Relaxed structures: Ag2In2GeO6

Films of Ag2In2GeO6 were cut with (010) or (110) faces. Each has the bulk's composition, and bare surfaces. Indices refer to the conventional cell of the ordered crystal (C2/m). The in-plane lattice was held at the bulk's, and all atoms relaxed.

Ag2In2GeO6 (C2/m), relaxed in r2SCAN+D3(BJ)-ATM:
{"group": "C2/m", "cell": {"a": 5.418, "b": 9.443, "c": 6.21, "beta": 95.21}, "sites": [["Ag", "4g", 0, 0.1567, 0], ["Ge", "2c", 0, 0, 0.5], ["In", "4h", 0, 0.3369, 0.5], ["O", "4i", 0.191, 0.5, 0.3388], ["O", "8j", 0.1282, 0.1523, 0.3299]]}

The (010) surface of Ag2In2GeO6 (C2/m), 9.5 Å film, relaxed in HSE06:
22
Lattice="6.334 -0.0035 0 -0.8006 5.3715 0 0 0 20.8331" pbc="T T F"
O 3.928 1.913 6.606
Ag -0.4 2.686 6.574
O 1.606 3.455 6.606
In 3.167 -0.002 6.664
Ge 2.767 2.684 7.962
O 1.966 0.998 8.068
O 3.568 4.37 8.068
O 3.918 2.03 9.472
Ag -0.4 2.686 9.518
O 1.615 3.338 9.472
In 3.167 -0.002 9.644
In 2.767 2.684 11.189
Ag 0 0 11.315
O 2.016 0.652 11.361
O 3.518 4.716 11.361
O 3.968 1.685 12.765
O 1.565 3.683 12.765
Ge 3.167 -0.002 12.871
O 2.006 0.77 14.227
In 2.767 2.684 14.169
O 3.527 4.598 14.227
Ag 0 0 14.259

The (010) surface of Ag2In2GeO6 (C2/m), 9.5 Å film, relaxed in PBEsol:
22
Lattice="6.2769 0 0 -0.7912 5.383 0 0 0 20.8331" pbc="T T F"
O 3.916 1.93 6.604
O 1.57 3.453 6.604
In 3.138 0 6.656
Ag -0.396 2.691 6.673
Ge 2.743 2.691 7.959
O 1.92 1 8.065
O 3.566 4.383 8.065
O 3.902 2.038 9.48
Ag -0.396 2.691 9.541
O 1.584 3.345 9.48
In 3.138 0 9.633
In 2.743 2.691 11.2
Ag 0 0 11.292
O 1.979 0.654 11.353
O 3.506 4.729 11.353
O 3.962 1.692 12.768
O 1.524 3.691 12.768
Ge 3.138 0 12.874
Ag 0 0 14.16
O 1.966 0.762 14.229
In 2.743 2.691 14.177
O 3.52 4.621 14.229

The (010) surface of Ag2In2GeO6 (C2/m), 9.5 Å film, relaxed in r2SCAN:
22
Lattice="6.2788 0.0808 0 -0.7221 5.3823 0 0 0 20.8331" pbc="T T F"
O 3.935 1.955 6.62
O 1.622 3.508 6.62
In 3.139 0.04 6.653
Ag -0.361 2.691 6.673
Ge 2.778 2.732 7.965
O 1.937 1.055 8.068
O 3.62 4.409 8.068
O 3.923 2.063 9.476
O 1.634 3.4 9.476
In 3.139 0.04 9.636
Ag -0.361 2.691 9.551
In 2.778 2.732 11.197
Ag 0 0 11.282
O 1.995 0.709 11.357
O 3.562 4.754 11.357
O 3.981 1.717 12.766
O 1.576 3.746 12.766
Ge 3.139 0.04 12.868
Ag 0 0 14.16
O 1.983 0.817 14.213
In 2.778 2.732 14.18
O 3.574 4.646 14.213

The (010) surface of Ag2In2GeO6 (C2/m), 9.5 Å film, relaxed in r2SCAN+D3(BJ)-ATM:
22
Lattice="6.2115 0.1639 0 -0.6431 5.3796 0 0 0 20.8331" pbc="T T F"
O 3.928 1.983 6.627
O 1.64 3.561 6.627
In 3.106 0.082 6.654
Ag -0.322 2.69 6.685
Ge 2.784 2.772 7.97
O 1.914 1.108 8.071
O 3.655 4.435 8.071
O 3.918 2.089 9.478
O 1.651 3.455 9.478
In 3.106 0.082 9.635
Ag -0.322 2.69 9.565
In 2.784 2.772 11.198
Ag 0 0 11.268
O 1.972 0.765 11.355
O 3.596 4.779 11.355
O 3.976 1.746 12.763
O 1.592 3.798 12.763
Ge 3.106 0.082 12.863
Ag 0 0 14.148
O 1.962 0.871 14.206
In 2.784 2.772 14.179
O 3.607 4.673 14.206

The (110) surface of Ag2In2GeO6 (C2/m), 9.4 Å film, relaxed in HSE06:
22
Lattice="6.3348 -0.0016 0 -0.4003 5.4501 0 0 0 20.8378" pbc="T T F"
O 1.653 1.699 6.563
In 2.286 5.446 6.678
O 3.405 3.759 6.775
Ag 5.396 3.999 7.406
O 1.091 4.172 7.928
Ge 2.334 2.672 7.984
O 3.536 1.137 8.282
Ag 5.536 1.386 8.84
O 1.212 1.684 9.335
O 3.056 3.535 9.507
In 1.937 5.332 9.704
In 2.001 2.633 11.134
O 0.881 4.43 11.331
O 3.126 0.831 11.502
Ag 5.137 1.127 11.998
O 0.802 1.377 12.556
O 2.847 3.793 12.91
Ge 1.604 5.294 12.853
Ag 4.877 3.964 13.432
O 0.532 4.206 14.063
In 1.652 2.519 14.16
O 2.685 0.816 14.274

The (110) surface of Ag2In2GeO6 (C2/m), 9.4 Å film, relaxed in PBEsol:
22
Lattice="6.2769 0 0 -0.3956 5.4531 0 0 0 20.8378" pbc="T T F"
O 1.564 1.7 6.555
In 2.212 5.444 6.665
O 3.346 3.75 6.756
Ag 5.263 4.032 7.541
Ge 2.273 2.668 7.981
O 1.021 4.178 7.954
O 3.491 1.129 8.266
Ag 5.457 1.381 8.843
O 1.162 1.689 9.349
O 3.052 3.534 9.495
In 1.907 5.331 9.7
In 1.997 2.64 11.138
O 0.851 4.437 11.343
O 3.137 0.829 11.489
Ag 5.119 1.137 11.995
O 0.808 1.388 12.572
O 2.883 3.793 12.884
Ge 1.63 5.303 12.857
Ag 4.917 3.938 13.296
O 0.557 4.22 14.082
In 1.691 2.527 14.173
O 2.735 0.818 14.283

The (110) surface of Ag2In2GeO6 (C2/m), 9.4 Å film, relaxed in r2SCAN:
22
Lattice="6.2788 0.0399 0 -0.3611 5.4468 0 0 0 20.8378" pbc="T T F"
O 1.477 1.706 6.592
O 3.288 3.743 6.746
In 2.161 5.44 6.653
Ag 5.229 4.052 7.548
Ge 2.242 2.673 7.982
O 1.008 4.186 7.983
O 3.448 1.133 8.227
Ag 5.435 1.41 8.842
O 1.158 1.71 9.373
O 3.056 3.532 9.477
In 1.93 5.34 9.697
In 2.025 2.65 11.141
O 0.899 4.458 11.361
O 3.158 0.833 11.465
Ag 5.16 1.173 11.996
O 0.868 1.41 12.611
O 2.947 3.804 12.854
Ge 1.713 5.317 12.855
Ag 5.005 3.978 13.29
O 0.667 4.247 14.092
O 2.839 0.837 14.246
In 1.795 2.55 14.185

The (110) surface of Ag2In2GeO6 (C2/m), 9.4 Å film, relaxed in r2SCAN+D3(BJ)-ATM:
22
Lattice="6.2123 0.0811 0 -0.3214 5.4342 0 0 0 20.8378" pbc="T T F"
O 1.345 1.713 6.619
In 2.064 5.431 6.646
O 3.187 3.732 6.718
Ag 5.105 4.081 7.586
Ge 2.167 2.674 7.982
O 0.949 4.194 8.023
O 3.366 1.13 8.191
Ag 5.337 1.439 8.853
O 1.118 1.73 9.405
O 3.041 3.53 9.451
In 1.923 5.34 9.696
In 2.042 2.661 11.142
O 3.169 0.837 11.432
O 0.924 4.471 11.386
Ag 5.162 1.209 11.984
O 0.921 1.436 12.647
O 3.017 3.806 12.815
Ge 1.799 5.327 12.856
Ag 5.073 4.001 13.252
O 0.779 4.269 14.12
O 2.942 0.853 14.219
In 1.902 2.57 14.192
